Relaxed structures: Li4HgGeO4

Hydrostatic pressure was applied to Li4HgGeO4. The atoms and the lattice relaxed at each pressure.

Li4HgGeO4 (C2/m), unstable to distortion according to a learned potential, relaxed in PBE (CP2K):
{"group": "C2/m", "cell": {"a": 12.908, "b": 3.005, "c": 6.042, "beta": 103.7}, "sites": [["Ge", "2a", 0, 0, 0], ["Hg", "2c", 0, 0, 0.5], ["Li", "4i", 0.1822, 0.5, 0.349], ["Li", "4i", 0.186, 0.5, 0.8355], ["O", "4i", 0.1482, 0, 0.0734], ["O", "4i", 0.1623, 0, 0.5838]]}

Li4HgGeO4 (C2/m), at 3 GPa, relaxed in PBEsol (VASP):
{"group": "C2/m", "cell": {"a": 12.604, "b": 2.891, "c": 5.792, "beta": 103.41}, "sites": [["Ge", "2a", 0, 0, 0], ["Hg", "2c", 0, 0, 0.5], ["Li", "4i", 0.1819, 0.5, 0.3479], ["Li", "4i", 0.1857, 0.5, 0.8373], ["O", "4i", 0.1484, 0, 0.0736], ["O", "4i", 0.1631, 0, 0.5849]]}

Li4HgGeO4 (C2/m), at 3 GPa, relaxed in PBE (CP2K):
{"group": "C2/m", "cell": {"a": 12.805, "b": 2.949, "c": 5.918, "beta": 103.5}, "sites": [["Ge", "2a", 0, 0, 0], ["Hg", "2c", 0, 0, 0.5], ["Li", "4i", 0.1821, 0.5, 0.3479], ["Li", "4i", 0.1859, 0.5, 0.837], ["O", "4i", 0.1488, 0, 0.0737], ["O", "4i", 0.1628, 0, 0.5842]]}

Li4HgGeO4 (C2/m), at 6 GPa, relaxed in PBEsol (VASP):
{"group": "C2/m", "cell": {"a": 12.523, "b": 2.854, "c": 5.709, "beta": 103.3}, "sites": [["Ge", "2a", 0, 0, 0], ["Hg", "2c", 0, 0, 0.5], ["Li", "4i", 0.1818, 0.5, 0.3472], ["Li", "4i", 0.1858, 0.5, 0.8384], ["O", "4i", 0.1489, 0, 0.074], ["O", "4i", 0.1636, 0, 0.5854]]}

Li4HgGeO4 (C2/m), at 6 GPa, relaxed in PBE (CP2K):
{"group": "C2/m", "cell": {"a": 12.715, "b": 2.905, "c": 5.819, "beta": 103.37}, "sites": [["Ge", "2a", 0, 0, 0], ["Hg", "2c", 0, 0, 0.5], ["Li", "4i", 0.1821, 0.5, 0.3471], ["Li", "4i", 0.1859, 0.5, 0.8379], ["O", "4i", 0.1493, 0, 0.0739], ["O", "4i", 0.1633, 0, 0.5845]]}

Li4HgGeO4 (C2/m), at 12 GPa, relaxed in PBEsol (VASP):
{"group": "C2/m", "cell": {"a": 12.384, "b": 2.797, "c": 5.581, "beta": 103.16}, "sites": [["Ge", "2a", 0, 0, 0], ["Hg", "2c", 0, 0, 0.5], ["Li", "4i", 0.1817, 0.5, 0.3463], ["Li", "4i", 0.1862, 0.5, 0.8399], ["O", "4i", 0.1497, 0, 0.0744], ["O", "4i", 0.1644, 0, 0.5859]]}

Li4HgGeO4 (C2/m), at 12 GPa, relaxed in PBE (CP2K):
{"group": "C2/m", "cell": {"a": 12.557, "b": 2.839, "c": 5.67, "beta": 103.19}, "sites": [["Ge", "2a", 0, 0, 0], ["Hg", "2c", 0, 0, 0.5], ["Li", "4i", 0.1819, 0.5, 0.3462], ["Li", "4i", 0.1862, 0.5, 0.8395], ["O", "4i", 0.1502, 0, 0.0745], ["O", "4i", 0.1643, 0, 0.5853]]}
